Relaxed structures: Fe3Sn

In Fe3Sn, the spins of the Fe atoms were started parallel, alternating in sign from one plane of Fe to the next, or absent. The atoms, the lattice and the sizes of the moments relaxed in each state.

Fe3Sn (Fm-3m), spins ferromagnetic, relaxed in PBEsol (GPAW):
{"group": "Fm-3m", "cell": {"a": 5.928}, "sites": [["Fe", "4b", 0, 0, 0.5], ["Fe", "8c", 0.25, 0.25, 0.25], ["Sn", "4a", 0, 0, 0]]}

Fe3Sn (Fm-3m), spins ferromagnetic, relaxed in PBE (VASP):
{"group": "Fm-3m", "cell": {"a": 6.016}, "sites": [["Fe", "4b", 0, 0, 0.5], ["Fe", "8c", 0.25, 0.25, 0.25], ["Sn", "4a", 0, 0, 0]]}

Fe3Sn (Fm-3m), spins ferromagnetic, relaxed in r2SCAN (VASP):
{"group": "Fm-3m", "cell": {"a": 6.027}, "sites": [["Fe", "4b", 0, 0, 0.5], ["Fe", "8c", 0.25, 0.25, 0.25], ["Sn", "4a", 0, 0, 0]]}

Fe3Sn (started in Fm-3m), spins alternating (110) planes, relaxed in PBEsol (GPAW):
{"group": "Immm", "cell": {"a": 3.962, "b": 4.145, "c": 6.317}, "sites": [["Fe", "2c", 0, 0, 0.5], ["Fe", "4j", 0, 0.5, 0.241], ["Sn", "2a", 0, 0, 0]]}

Fe3Sn (started in Fm-3m), spins alternating (110) planes, relaxed in PBE (VASP):
{"group": "Immm", "cell": {"a": 4.018, "b": 4.239, "c": 6.404}, "sites": [["Fe", "2c", 0, 0, 0.5], ["Fe", "4j", 0, 0.5, 0.2399], ["Sn", "2a", 0, 0, 0]]}

Fe3Sn (started in Fm-3m), spins alternating (110) planes, relaxed in r2SCAN (VASP):
{"group": "Immm", "cell": {"a": 4.1, "b": 4.381, "c": 6.29}, "sites": [["Fe", "2c", 0, 0, 0.5], ["Fe", "4j", 0, 0.5, 0.2393], ["Sn", "2a", 0, 0, 0]]}

Fe3Sn (Fm-3m), no spin, relaxed in PBEsol (GPAW):
{"group": "Fm-3m", "cell": {"a": 5.827}, "sites": [["Fe", "4b", 0, 0, 0.5], ["Fe", "8c", 0.25, 0.25, 0.25], ["Sn", "4a", 0, 0, 0]]}

Fe3Sn (Fm-3m), no spin, relaxed in PBE (VASP):
{"group": "Fm-3m", "cell": {"a": 5.893}, "sites": [["Fe", "4b", 0, 0, 0.5], ["Fe", "8c", 0.25, 0.25, 0.25], ["Sn", "4a", 0, 0, 0]]}

Fe3Sn (Fm-3m), no spin, relaxed in r2SCAN (VASP):
{"group": "Fm-3m", "cell": {"a": 5.834}, "sites": [["Fe", "4b", 0, 0, 0.5], ["Fe", "8c", 0.25, 0.25, 0.25], ["Sn", "4a", 0, 0, 0]]}
